Relaxed structures: CdSiSe2

A uniaxial stress strained CdSiSe2 along [0001]. Positive strain is tensile. Indices refer to the conventional cell of the ordered crystal (P-6m2). The atoms and the rest of the lattice relaxed, so that the only stress is the imposed one.

CdSiSe2 (P-6m2), -1% uniaxial strain along [0001], relaxed in rev-vdW-DF2 (VASP):
{"group": "P-6m2", "cell": {"a": 4.409, "c": 12.44}, "sites": [["Cd", "2i", "2/3", "1/3", 0.1092], ["Se", "2g", 0, 0, 0.1958], ["Se", "2i", "2/3", "1/3", 0.3756], ["Si", "2g", 0, 0, 0.3899]]}

CdSiSe2 (P-6m2), -2% uniaxial strain along [0001], relaxed in rev-vdW-DF2 (VASP):
{"group": "P-6m2", "cell": {"a": 4.426, "c": 12.315}, "sites": [["Cd", "2i", "2/3", "1/3", 0.1099], ["Se", "2g", 0, 0, 0.1938], ["Se", "2i", "2/3", "1/3", 0.3749], ["Si", "2g", 0, 0, 0.3891]]}

CdSiSe2 (P-6m2), -3% uniaxial strain along [0001], relaxed in rev-vdW-DF2 (VASP):
{"group": "P-6m2", "cell": {"a": 4.446, "c": 12.189}, "sites": [["Cd", "2i", "2/3", "1/3", 0.1108], ["Se", "2g", 0, 0, 0.1916], ["Se", "2i", "2/3", "1/3", 0.3742], ["Si", "2g", 0, 0, 0.3882]]}

CdSiSe2 (P-6m2), -3% uniaxial strain along [0001], other dimensions held, relaxed in rev-vdW-DF2 (VASP):
{"group": "P-6m2", "cell": {"a": 4.394, "c": 12.189}, "sites": [["Cd", "2i", "2/3", "1/3", 0.1101], ["Se", "2g", 0, 0, 0.1929], ["Se", "2i", "2/3", "1/3", 0.3741], ["Si", "2g", 0, 0, 0.3899]]}
